Relaxed structures from a DFT study of interstitial Pt in C (Fd-3m)

They can include metastable forms and reference structures, such as a clean host or a free molecule. Learned potentials proposed many of the starting structures, and made any amorphous part.

A periodic cell (C280Pt, charge -1, net moment 1 μB), relaxed in r2SCAN:
281
Lattice="0 -7.1195 10.6792 -7.1195 -10.6792 0 10.6792 0 -7.1195" pbc="T T T"
C 3.984 -10.222 -6.678
C 9.344 -1.356 -6.676
C 3.089 -9.333 -5.789
C 4.885 -7.561 -5.787
C 6.675 -5.795 -5.783
C 8.462 -4.026 -5.781
C 8.447 -0.482 -5.787
C 2.187 -10.219 -4.908
C 3.99 -8.446 -4.898
C 5.781 -6.679 -4.894
C 7.569 -4.912 -4.889
C 5.788 -3.158 -4.878
C 9.348 -3.126 -4.894
C 7.566 -1.38 -4.887
C 3.086 -11.101 -4.015
C 1.289 -9.316 -4.033
C 4.88 -9.331 -4.011
C 3.11 -7.551 -4.007
C 6.672 -7.564 -4.006
C 4.895 -5.791 -4
C 6.679 -4.03 -3.994
C 4.883 -2.291 -3.967
C 8.458 -2.245 -4.003
C 6.663 -0.522 -3.983
C 2.22 -12.012 -3.123
C 0.424 -10.233 -3.132
C 3.988 -10.219 -3.123
C 5.779 -8.45 -3.117
C 2.213 -8.44 -3.118
C 4.004 -6.675 -3.109
C 7.566 -6.68 -3.114
C 2.231 -4.887 -3.105
C 5.787 -4.91 -3.105
C 4.002 -3.147 -3.091
C 7.569 -3.132 -3.11
C 5.781 -1.384 -3.086
C 0.498 -6.612 -3.017
C 3.118 -12.903 -2.236
C -2.228 -11.147 -2.208
C 1.332 -11.119 -2.241
C 4.882 -11.11 -2.241
C -0.435 -9.344 -2.21
C 3.106 -9.334 -2.232
C 4.894 -7.563 -2.222
C 1.362 -7.546 -2.187
C -0.433 -5.751 -2.184
C 3.12 -5.784 -2.214
C 6.677 -5.793 -2.219
C 1.332 -3.997 -2.221
C 4.894 -4.023 -2.21
C 8.461 -4.014 -2.225
C 3.106 -2.23 -2.222
C 6.678 -2.248 -2.214
C 2.235 -13.794 -1.348
C 0.449 -12.009 -1.349
C 4.01 -12.016 -1.349
C -1.331 -10.228 -1.339
C 2.225 -10.23 -1.344
C 5.781 -10.236 -1.347
C -3.116 -8.451 -1.335
C 0.462 -8.45 -1.321
C 4.006 -8.452 -1.333
C 7.564 -8.457 -1.339
C -1.325 -6.67 -1.321
C 2.249 -6.672 -1.308
C 5.786 -6.679 -1.329
C 0.449 -4.88 -1.314
C 4.006 -4.901 -1.325
C 7.568 -4.9 -1.334
C 2.214 -3.109 -1.339
C 5.785 -3.122 -1.332
C 3.999 -1.33 -1.342
C 3.128 -14.687 -0.462
C 1.347 -12.899 -0.466
C 4.909 -12.914 -0.463
C -4.017 -11.107 -0.458
C -0.439 -11.1 -0.469
C 3.12 -11.127 -0.458
C 4.897 -9.354 -0.455
C -2.225 -9.33 -0.455
C 3.107 -3.991 -0.459
C 1.32 -2.214 -0.454
C 4.889 -2.194 -0.477
C 1.347 -9.336 -0.443
C -4.009 -7.564 -0.447
C -0.434 -7.561 -0.436
C 3.135 -7.558 -0.423
C 6.675 -7.571 -0.445
C -2.222 -5.79 -0.44
C 1.342 -5.777 -0.439
C 4.899 -5.788 -0.433
C 8.458 -5.79 -0.448
C -0.444 -4.005 -0.444
C 6.677 -4.008 -0.445
C 0.458 -13.777 0.414
C 4.013 -13.798 0.43
C -1.331 -11.963 0.395
C 2.232 -12.011 0.431
C 5.79 -12.028 0.431
C -3.121 -10.205 0.422
C 0.455 -10.221 0.435
C 4.01 -10.244 0.435
C 5.79 -8.479 0.435
C -4.905 -8.447 0.441
C -1.33 -8.448 0.443
C -3.115 -6.679 0.446
C 7.562 -6.68 0.447
C -1.329 -4.904 0.449
C 2.218 -4.886 0.437
C 5.773 -4.889 0.448
C 9.357 -4.892 0.424
C 0.425 -3.109 0.431
C 3.994 -3.056 0.383
C 2.204 -1.305 0.423
C 2.241 -8.453 0.452
C 0.459 -6.672 0.453
C 4.028 -6.672 0.472
C 4.868 -3.914 1.239
C 1.358 -14.681 1.3
C -4.032 -12.854 1.291
C 3.122 -12.906 1.32
C -0.428 -12.823 1.254
C -5.806 -11.103 1.325
C -2.231 -11.075 1.291
C 1.347 -11.108 1.32
C 4.899 -11.144 1.32
C 3.126 -9.354 1.333
C 6.685 -9.393 1.308
C -4.015 -9.329 1.325
C -0.437 -9.333 1.328
C -2.223 -7.564 1.334
C 1.355 -7.559 1.343
C 4.913 -7.602 1.345
C 8.458 -7.584 1.326
C -0.438 -5.788 1.338
C 3.132 -5.758 1.344
C 10.226 -5.785 1.331
C 1.303 -3.984 1.306
C -0.453 -2.225 1.331
C 6.667 -5.797 1.355
C -1.299 -13.662 2.099
C 3.887 -4.691 2.09
C 3.993 -15.572 2.223
C 2.23 -13.786 2.209
C -6.707 -11.984 2.218
C 0.457 -11.977 2.196
C 4.008 -12.024 2.214
C -3.128 -11.936 2.16
C 5.789 -10.273 2.211
C -4.912 -10.212 2.214
C -1.335 -10.216 2.209
C 2.234 -10.234 2.217
C 7.613 -8.559 2.185
C 0.455 -8.45 2.224
C 4.015 -8.488 2.227
C -3.118 -8.449 2.22
C 5.87 -6.837 2.24
C -1.329 -6.678 2.225
C 2.253 -6.668 2.239
C 9.326 -6.675 2.227
C 0.449 -4.893 2.219
C 7.574 -4.869 2.195
C 2.126 -3.042 2.162
C -0.299 -14.487 2.919
C -2.254 -12.796 3.025
C 6.763 -7.752 3.047
C 2.986 -3.874 3.003
C 1.293 -16.465 3.127
C 3.1 -14.681 3.11
C -5.826 -12.861 3.092
C 1.356 -12.859 3.097
C 4.892 -12.913 3.11
C 6.678 -11.15 3.112
C -4.019 -11.092 3.093
C -0.447 -11.11 3.1
C 3.121 -11.13 3.108
C 1.334 -9.353 3.112
C 4.897 -9.404 3.11
C 8.479 -9.393 3.108
C -2.226 -9.336 3.106
C -0.437 -7.564 3.113
C 3.124 -7.607 3.126
C -2.219 -5.794 3.117
C 1.35 -5.782 3.114
C -0.44 -4.009 3.112
C 5.28 -6.351 3.485
Pt -2.026 -15.207 3.622
C -3.235 -13.624 3.818
C 2.198 -15.564 4.013
C 3.999 -13.793 4.002
C 0.47 -13.731 3.965
C -4.918 -11.983 3.99
C -1.352 -11.995 3.984
C 2.236 -11.998 3.995
C 5.785 -12.031 4.005
C 4.001 -10.268 4.005
C 7.577 -10.275 4.006
C -3.121 -10.222 3.994
C 0.44 -10.235 3.997
C 5.79 -8.585 4.011
C -1.333 -8.453 4
C 2.217 -8.483 4.007
C 7.552 -6.823 3.959
C 0.455 -6.676 4.002
C -1.328 -4.901 4.003
C 2.238 -4.872 3.975
C 0.445 -3.107 3.993
C 4.02 -6.855 4.081
C 6.317 -6.314 4.621
C 1.362 -14.603 4.892
C -4.001 -12.885 4.859
C -0.46 -12.892 4.895
C 3.126 -12.886 4.894
C -2.23 -11.115 4.883
C 1.324 -11.13 4.893
C 4.897 -11.147 4.9
C 3.083 -9.404 4.907
C 6.683 -9.41 4.906
C -4.009 -9.341 4.887
C -0.447 -9.345 4.889
C -2.223 -7.567 4.891
C 1.339 -7.574 4.893
C -0.437 -5.789 4.89
C 3.16 -5.805 4.897
C 1.351 -4.006 4.881
C 4.805 -7.791 4.988
C -0.719 -15.678 5.074
C -1.882 -14.943 5.442
C 0.461 -15.36 5.839
C -4.869 -13.804 5.763
C 2.246 -13.752 5.783
C -3.112 -12.014 5.769
C 0.438 -12.008 5.784
C 4.01 -12.018 5.789
C 2.204 -10.263 5.788
C -1.338 -10.232 5.777
C 3.949 -8.583 5.841
C 0.443 -8.459 5.78
C 5.691 -6.922 5.828
C -1.332 -6.678 5.78
C 2.228 -6.689 5.788
C 0.458 -4.896 5.772
C -3.091 -15.651 5.916
C -1.276 -13.726 5.943
C -3.995 -14.699 6.695
C -2.226 -12.873 6.709
C 1.349 -12.878 6.693
C -4.004 -11.136 6.655
C -0.451 -11.118 6.675
C 3.114 -11.135 6.685
C 1.324 -9.354 6.675
C -2.226 -9.35 6.666
C -0.444 -7.569 6.668
C 3.099 -7.604 6.693
C 1.338 -5.79 6.672
C -2.235 -16.575 6.752
C -0.353 -14.56 6.836
C -3.114 -10.258 7.545
C -3.124 -17.408 7.609
C -4.898 -15.579 7.571
C -1.301 -15.581 7.615
C -3.111 -13.794 7.578
C -1.335 -11.995 7.587
C 0.439 -10.235 7.564
C -1.333 -8.459 7.555
C 2.207 -8.467 7.571
C 0.44 -6.677 7.561
C -4.013 -16.474 8.463
C -5.79 -14.689 8.453
C -2.218 -14.686 8.468
C -4.004 -12.913 8.455
C -2.223 -11.127 8.457
C -0.449 -9.348 8.451
C 1.322 -7.566 8.454
C -4.909 -17.348 9.343
C -4.898 -13.799 9.342
C -3.112 -12.026 9.344
C -1.325 -10.254 9.344
C 0.431 -8.451 9.34
C -5.801 -16.458 10.232
C -0.46 -7.563 10.234

A periodic cell (C280Pt, charge +2), relaxed in r2SCAN with forces of up to 0.21 eV/Å left:
281
Lattice="0 -7.1195 10.6792 -7.1195 -10.6792 0 10.6792 0 -7.1195" pbc="T T T"
C 4.006 -10.229 -6.676
C 9.336 -1.325 -6.66
C 3.114 -9.349 -5.792
C 4.896 -7.565 -5.784
C 6.676 -5.793 -5.777
C 8.458 -4.018 -5.773
C 8.485 -0.525 -5.602
C 4.002 -8.456 -4.894
C 5.783 -6.681 -4.89
C 7.565 -4.911 -4.881
C 9.343 -3.123 -4.882
C 2.255 -10.235 -4.827
C 5.776 -3.195 -4.816
C 7.555 -1.412 -4.787
C 3.137 -11.124 -3.971
C 1.338 -9.339 -3.966
C 4.895 -9.346 -4.003
C 3.108 -7.57 -4.005
C 6.675 -7.568 -4.005
C 4.888 -5.8 -3.998
C 6.671 -4.05 -3.961
C 4.877 -2.248 -3.969
C 8.457 -2.265 -3.949
C 6.651 -0.467 -3.943
C 2.232 -12.019 -3.091
C 0.439 -10.236 -3.087
C 4.017 -10.233 -3.098
C 2.226 -8.45 -3.098
C 5.785 -8.456 -3.117
C 0.44 -6.667 -3.101
C 3.998 -6.682 -3.116
C 7.567 -6.68 -3.117
C 2.216 -4.901 -3.117
C 5.778 -4.919 -3.096
C 3.988 -3.126 -3.1
C 7.564 -3.141 -3.083
C 5.766 -1.347 -3.081
C 3.125 -12.901 -2.219
C -2.241 -11.125 -2.203
C 1.337 -11.12 -2.212
C 4.904 -11.122 -2.219
C -0.452 -9.342 -2.207
C 3.118 -9.342 -2.216
C 1.328 -7.561 -2.218
C 4.891 -7.568 -2.229
C -0.448 -5.783 -2.217
C 3.104 -5.787 -2.232
C 6.674 -5.794 -2.224
C 1.33 -4.009 -2.225
C 4.885 -4.008 -2.224
C 8.462 -4.012 -2.218
C 3.102 -2.228 -2.215
C 6.669 -2.224 -2.215
C 2.234 -13.787 -1.341
C 0.445 -12.003 -1.336
C 4.014 -12.01 -1.331
C -1.343 -10.231 -1.323
C 2.229 -10.229 -1.327
C 5.792 -10.235 -1.337
C -3.12 -8.452 -1.326
C 0.442 -8.451 -1.325
C 4.005 -8.453 -1.336
C 7.571 -8.457 -1.35
C -1.336 -6.674 -1.327
C 2.213 -6.672 -1.34
C 5.782 -6.675 -1.347
C 0.445 -4.898 -1.332
C 3.989 -4.89 -1.349
C 7.568 -4.891 -1.347
C 2.215 -3.115 -1.333
C 5.776 -3.098 -1.349
C 3.991 -1.332 -1.326
C 3.132 -14.672 -0.465
C 1.343 -12.879 -0.464
C 3.099 -7.561 -0.462
C 6.68 -7.561 -0.466
C 4.881 -5.767 -0.48
C 8.469 -5.776 -0.471
C 6.674 -3.965 -0.489
C 4.903 -12.9 -0.447
C -4.013 -11.121 -0.439
C -0.448 -11.118 -0.442
C 3.123 -11.115 -0.443
C -2.23 -9.341 -0.438
C 1.335 -9.342 -0.441
C 4.9 -9.343 -0.45
C -4.003 -7.562 -0.44
C -0.447 -7.564 -0.438
C -2.223 -5.787 -0.439
C 1.329 -5.784 -0.445
C -0.436 -4.015 -0.439
C 3.105 -4 -0.448
C 1.329 -2.223 -0.441
C 4.886 -2.215 -0.447
C 4.016 -13.786 0.437
C 0.448 -13.748 0.401
C -1.34 -12.005 0.442
C 2.233 -12 0.438
C 5.792 -12.016 0.443
C -3.12 -10.231 0.448
C 0.444 -10.23 0.446
C 4.015 -10.229 0.448
C -4.893 -8.452 0.447
C -1.337 -8.454 0.449
C 2.223 -8.451 0.445
C 5.794 -8.446 0.42
C 0.444 -6.675 0.448
C 3.967 -6.654 0.401
C 7.572 -6.66 0.4
C 2.212 -4.886 0.44
C 9.367 -4.874 0.404
C 5.772 -4.824 0.361
C 0.44 -3.112 0.449
C 3.992 -3.098 0.436
C 2.217 -1.329 0.447
C -3.113 -6.677 0.451
C -1.332 -4.901 0.452
C 6.667 -5.678 1.209
C 1.359 -14.608 1.259
C -4.013 -12.894 1.333
C -0.445 -12.888 1.322
C 3.128 -12.888 1.323
C -5.788 -11.12 1.337
C -2.229 -11.119 1.334
C 1.337 -11.119 1.331
C 4.902 -11.126 1.335
C 6.687 -9.37 1.303
C -4.006 -9.342 1.337
C -0.446 -9.343 1.335
C 3.118 -9.343 1.334
C -2.224 -7.566 1.338
C 1.334 -7.564 1.335
C 8.505 -7.569 1.265
C 4.866 -7.536 1.27
C -0.443 -5.787 1.339
C 3.096 -5.772 1.324
C 10.3 -5.769 1.263
C 1.329 -3.999 1.336
C 4.883 -3.974 1.311
C -0.447 -2.222 1.344
C 5.641 -6.418 1.968
C 7.728 -8.58 2.08
C 9.449 -6.666 2.106
C 7.571 -4.77 2.088
C 4.032 -15.559 2.207
C -1.341 -13.779 2.212
C 2.241 -13.763 2.205
C -6.673 -12.008 2.233
C -3.119 -12.009 2.222
C 0.445 -12.008 2.219
C 4.01 -12.013 2.224
C 5.79 -10.255 2.236
C -4.896 -10.232 2.225
C -1.336 -10.233 2.222
C 2.223 -10.236 2.225
C -3.115 -8.455 2.226
C 0.446 -8.456 2.223
C 3.998 -8.45 2.234
C -1.332 -6.678 2.227
C 2.223 -6.672 2.221
C 0.446 -4.894 2.225
C 3.966 -4.848 2.206
C 2.214 -3.101 2.223
C 1.564 -16.259 2.858
C -0.432 -14.666 3.095
C 3.158 -14.641 3.101
C -5.786 -12.898 3.116
C -2.227 -12.899 3.109
C 1.334 -12.901 3.106
C 4.906 -12.898 3.115
C -4.005 -11.122 3.113
C -0.446 -11.124 3.109
C 3.094 -11.148 3.117
C 6.678 -11.137 3.125
C 4.845 -9.422 3.149
C 8.477 -9.37 3.119
C -2.224 -9.345 3.111
C 1.334 -9.347 3.112
C -0.441 -7.567 3.111
C 3.111 -7.566 3.115
Pt 6.463 -7.595 3.127
C -2.22 -5.792 3.117
C 1.337 -5.783 3.111
C 4.858 -5.725 3.084
C -0.44 -4.006 3.116
C 3.099 -3.983 3.109
C 7.761 -6.339 3.341
C -1.332 -15.57 4.004
C 2.283 -15.522 3.974
C -3.116 -13.789 4
C 0.446 -13.791 3.995
C 4.024 -13.778 4.002
C -4.892 -12.011 4.004
C -1.335 -12.015 3.998
C 2.212 -12.027 4.004
C 5.786 -12.024 4.014
C 3.956 -10.29 4.023
C 7.559 -10.261 4.024
C -3.113 -10.235 3.999
C 0.444 -10.239 3.999
C -1.331 -8.458 3.998
C 2.221 -8.462 4.005
C 0.45 -6.676 3.998
C 3.995 -6.684 4.002
C -1.329 -4.897 4.003
C 2.226 -4.891 3.998
C 0.449 -3.112 4.004
C 5.606 -8.734 4.274
C 7.508 -6.755 4.551
C -2.225 -14.68 4.896
C 1.325 -14.691 4.881
C -4.002 -12.903 4.892
C -0.449 -12.907 4.89
C 3.108 -12.913 4.894
C 4.881 -11.16 4.918
C -2.223 -11.128 4.887
C 1.326 -11.133 4.893
C 3.088 -9.364 4.909
C -4.002 -9.346 4.888
C -0.441 -9.349 4.884
C -2.218 -7.567 4.885
C 1.34 -7.567 4.886
C -0.435 -5.783 4.883
C 3.118 -5.783 4.892
C 1.342 -4.001 4.889
C 6.654 -9.455 5.006
C 4.834 -7.598 4.98
C -0.536 -16.449 5.075
C -3.118 -15.576 5.791
C 0.439 -15.551 5.844
C -4.889 -13.791 5.781
C -1.335 -13.792 5.787
C 2.218 -13.803 5.783
C -3.11 -12.018 5.778
C 0.44 -12.021 5.78
C 3.992 -12.035 5.795
C -1.329 -10.243 5.771
C 2.209 -10.248 5.791
C 0.455 -8.46 5.769
C 3.951 -8.478 5.839
C -1.323 -6.673 5.764
C 2.23 -6.678 5.778
C 0.457 -4.89 5.77
C 5.707 -6.692 5.892
C -0.422 -7.564 6.643
C -2.268 -16.465 6.729
C -4.002 -14.68 6.673
C -0.453 -14.666 6.704
C -2.225 -12.905 6.674
C 1.326 -12.909 6.674
C -4 -11.133 6.663
C -0.446 -11.13 6.671
C 3.104 -11.134 6.679
C -2.214 -9.352 6.651
C 1.328 -9.351 6.676
C 3.087 -7.57 6.703
C 1.354 -5.78 6.654
C -3.099 -10.26 7.536
C -1.299 -8.465 7.514
C 0.48 -6.672 7.525
C -3.143 -17.356 7.598
C -4.887 -15.57 7.56
C -1.346 -15.57 7.59
C -3.113 -13.793 7.566
C -1.332 -12.019 7.562
C 0.445 -10.242 7.561
C 2.209 -8.461 7.577
C -5.769 -14.673 8.445
C -0.436 -9.349 8.447
C -4.017 -16.461 8.469
C -2.23 -14.679 8.467
C -3.999 -12.902 8.455
C -2.218 -11.134 8.453
C 1.333 -7.563 8.455
C -4.885 -13.79 9.343
C -3.109 -12.019 9.348
C -1.31 -10.259 9.342
C 0.444 -8.455 9.344
C -4.901 -17.351 9.352
C -5.782 -16.457 10.234
C -0.44 -7.547 10.228

A periodic cell (C280Pt, charge -2), relaxed in r2SCAN:
281
Lattice="0 -7.1195 10.6792 -7.1195 -10.6792 0 10.6792 0 -7.1195" pbc="T T T"
C 3.982 -10.222 -6.678
C 9.342 -1.355 -6.676
C 3.087 -9.332 -5.79
C 4.885 -7.561 -5.788
C 6.675 -5.795 -5.783
C 8.462 -4.026 -5.781
C 8.444 -0.48 -5.788
C 2.185 -10.218 -4.909
C 3.989 -8.446 -4.898
C 5.781 -6.679 -4.894
C 7.57 -4.912 -4.889
C 5.787 -3.159 -4.877
C 9.348 -3.126 -4.894
C 7.565 -1.38 -4.886
C 3.086 -11.101 -4.015
C 1.285 -9.315 -4.036
C 4.88 -9.33 -4.012
C 3.109 -7.551 -4.009
C 6.672 -7.564 -4.006
C 4.895 -5.791 -3.999
C 6.679 -4.03 -3.994
C 4.881 -2.293 -3.964
C 8.458 -2.245 -4.003
C 6.66 -0.522 -3.983
C 2.221 -12.012 -3.124
C 0.423 -10.233 -3.133
C 3.988 -10.219 -3.123
C 5.779 -8.45 -3.118
C 2.211 -8.44 -3.12
C 4.004 -6.675 -3.109
C 7.566 -6.68 -3.114
C 2.229 -4.888 -3.106
C 5.787 -4.91 -3.104
C 4.001 -3.149 -3.088
C 7.57 -3.132 -3.11
C 5.781 -1.386 -3.085
C 0.496 -6.614 -3.02
C 3.12 -12.904 -2.238
C -2.23 -11.15 -2.206
C 1.331 -11.118 -2.242
C 4.883 -11.11 -2.243
C -0.437 -9.344 -2.211
C 3.106 -9.333 -2.233
C 4.894 -7.563 -2.222
C 1.361 -7.546 -2.188
C -0.433 -5.752 -2.186
C 3.12 -5.784 -2.214
C 6.677 -5.793 -2.219
C 1.331 -3.999 -2.221
C 4.894 -4.024 -2.208
C 8.462 -4.014 -2.226
C 3.105 -2.233 -2.219
C 6.678 -2.248 -2.214
C 4.011 -12.016 -1.35
C 2.237 -13.794 -1.349
C 0.45 -12.009 -1.35
C -1.33 -10.227 -1.341
C 2.226 -10.23 -1.345
C 5.782 -10.236 -1.348
C -3.117 -8.452 -1.336
C 0.461 -8.45 -1.323
C 4.006 -8.451 -1.333
C 7.563 -8.457 -1.339
C -1.326 -6.671 -1.322
C 2.248 -6.672 -1.309
C 5.786 -6.678 -1.328
C 0.448 -4.881 -1.314
C 4.006 -4.902 -1.324
C 7.568 -4.9 -1.334
C 2.213 -3.111 -1.338
C 5.786 -3.122 -1.332
C 3.999 -1.331 -1.34
C 3.133 -14.689 -0.466
C 1.348 -12.9 -0.467
C 4.911 -12.915 -0.465
C -4.017 -11.108 -0.458
C -0.44 -11.097 -0.472
C 3.121 -11.127 -0.459
C 4.898 -9.353 -0.454
C -2.226 -9.33 -0.456
C 3.108 -3.991 -0.459
C 1.32 -2.215 -0.453
C 4.889 -2.193 -0.477
C 1.348 -9.335 -0.443
C -4.009 -7.565 -0.448
C -0.434 -7.56 -0.437
C 3.135 -7.557 -0.423
C 6.675 -7.57 -0.444
C -2.222 -5.791 -0.441
C 1.343 -5.776 -0.438
C 4.9 -5.786 -0.431
C 8.459 -5.789 -0.448
C -0.444 -4.005 -0.444
C 6.678 -4.007 -0.445
C 0.46 -13.776 0.412
C 4.015 -13.799 0.429
C -1.329 -11.959 0.39
C 2.233 -12.011 0.43
C 5.791 -12.028 0.429
C -3.121 -10.204 0.421
C 0.456 -10.22 0.433
C 4.01 -10.243 0.435
C 5.789 -8.477 0.437
C -4.906 -8.447 0.44
C -1.33 -8.447 0.442
C -3.115 -6.679 0.445
C 7.559 -6.677 0.449
C -1.328 -4.904 0.449
C 2.221 -4.886 0.439
C 5.774 -4.886 0.449
C 9.363 -4.891 0.419
C 0.426 -3.11 0.432
C 3.996 -3.055 0.381
C 2.205 -1.306 0.423
C 2.242 -8.452 0.452
C 0.46 -6.671 0.453
C 4.028 -6.67 0.474
C 4.871 -3.91 1.238
C 1.365 -14.684 1.295
C -4.03 -12.853 1.291
C 3.124 -12.906 1.32
C -0.428 -12.82 1.25
C -5.807 -11.103 1.325
C -2.23 -11.073 1.288
C 1.348 -11.107 1.32
C 4.9 -11.143 1.32
C 3.126 -9.352 1.334
C 6.685 -9.391 1.309
C -4.015 -9.328 1.324
C -0.437 -9.332 1.327
C -2.223 -7.563 1.333
C 1.357 -7.558 1.344
C 4.913 -7.598 1.349
C 8.456 -7.582 1.327
C -0.436 -5.788 1.338
C 3.136 -5.754 1.348
C 10.225 -5.784 1.331
C 1.306 -3.983 1.308
C -0.453 -2.225 1.331
C 6.665 -5.792 1.359
C -1.295 -13.661 2.098
C 3.898 -4.691 2.095
C 3.991 -15.571 2.224
C 2.233 -13.784 2.208
C -6.706 -11.985 2.218
C 0.458 -11.976 2.194
C 4.009 -12.022 2.213
C -3.125 -11.933 2.158
C 5.789 -10.272 2.211
C -4.912 -10.212 2.214
C -1.334 -10.215 2.207
C 2.235 -10.233 2.217
C 7.611 -8.556 2.187
C 0.456 -8.45 2.223
C 4.015 -8.486 2.23
C -3.118 -8.449 2.219
C 5.862 -6.831 2.249
C -1.328 -6.678 2.225
C 2.256 -6.667 2.241
C 9.323 -6.673 2.228
C 0.452 -4.893 2.22
C 7.578 -4.852 2.191
C 2.132 -3.043 2.164
C -0.27 -14.46 2.894
C -2.251 -12.795 3.019
C 6.758 -7.749 3.05
C 3 -3.879 3.007
C 1.289 -16.461 3.125
C 3.101 -14.681 3.109
C -5.823 -12.863 3.091
C 1.363 -12.854 3.099
C 4.892 -12.912 3.11
C 6.679 -11.15 3.112
C -4.018 -11.092 3.09
C -0.447 -11.109 3.098
C 3.124 -11.127 3.109
C 1.334 -9.353 3.113
C 4.897 -9.402 3.112
C 8.478 -9.392 3.108
C -2.226 -9.336 3.105
C -0.437 -7.565 3.113
C 3.122 -7.609 3.131
C -2.219 -5.794 3.117
C 1.354 -5.783 3.117
C -0.437 -4.01 3.112
C 5.264 -6.358 3.5
Pt -2.007 -15.204 3.623
C -3.223 -13.626 3.815
C 0.473 -13.726 3.948
C 2.195 -15.563 4.013
C 3.998 -13.793 4.001
C -4.915 -11.984 3.989
C -1.351 -11.995 3.979
C 2.241 -11.992 3.994
C 5.785 -12.031 4.005
C 4.002 -10.266 4.005
C 7.577 -10.274 4.007
C -3.121 -10.222 3.993
C 0.439 -10.235 3.996
C 5.788 -8.584 4.013
C -1.333 -8.453 3.999
C 2.216 -8.484 4.009
C 7.547 -6.819 3.958
C 0.456 -6.677 4.003
C -1.327 -4.901 4.003
C 2.247 -4.875 3.977
C 0.449 -3.108 3.992
C 4.014 -6.86 4.092
C 6.308 -6.314 4.622
C 1.358 -14.6 4.889
C -3.995 -12.889 4.853
C -0.463 -12.895 4.89
C 3.126 -12.885 4.893
C -2.229 -11.117 4.881
C 1.324 -11.131 4.892
C 4.898 -11.146 4.901
C 3.081 -9.406 4.91
C 6.682 -9.41 4.907
C -4.008 -9.341 4.887
C -0.449 -9.347 4.889
C -2.223 -7.568 4.891
C 1.335 -7.577 4.898
C -0.436 -5.789 4.89
C 3.159 -5.81 4.903
C 1.355 -4.009 4.88
C 4.799 -7.797 4.997
C -0.726 -15.674 5.066
C -1.9 -14.957 5.451
C 0.455 -15.357 5.833
C -4.865 -13.807 5.76
C 2.244 -13.752 5.78
C -3.112 -12.016 5.767
C 0.434 -12.011 5.78
C 4.01 -12.019 5.789
C 2.201 -10.265 5.789
C -1.34 -10.234 5.776
C 3.946 -8.588 5.848
C 0.44 -8.462 5.78
C 5.686 -6.924 5.83
C -1.333 -6.679 5.78
C 2.219 -6.699 5.796
C 0.461 -4.897 5.77
C -3.097 -15.662 5.92
C -1.284 -13.733 5.937
C -3.997 -14.705 6.697
C -2.227 -12.875 6.705
C 1.347 -12.878 6.691
C -4.003 -11.137 6.654
C -0.452 -11.12 6.674
C 3.112 -11.136 6.686
C -2.227 -9.35 6.666
C 1.321 -9.356 6.676
C -0.447 -7.57 6.669
C 3.093 -7.609 6.698
C 1.335 -5.795 6.674
C -2.242 -16.583 6.757
C -0.358 -14.562 6.832
C -3.115 -10.257 7.545
C -3.126 -17.415 7.612
C -4.9 -15.581 7.572
C -1.303 -15.582 7.612
C -3.111 -13.797 7.576
C -1.337 -11.997 7.585
C 0.437 -10.236 7.564
C -1.335 -8.459 7.556
C 2.204 -8.471 7.574
C 0.438 -6.678 7.564
C -4.015 -16.476 8.464
C -5.79 -14.69 8.452
C -2.219 -14.687 8.465
C -4.004 -12.914 8.454
C -2.224 -11.127 8.457
C -0.451 -9.348 8.451
C 1.32 -7.567 8.456
C -4.91 -17.349 9.345
C -4.898 -13.799 9.341
C -3.112 -12.027 9.344
C -1.327 -10.254 9.345
C 0.43 -8.451 9.342
C -5.802 -16.458 10.232
C -0.462 -7.562 10.234
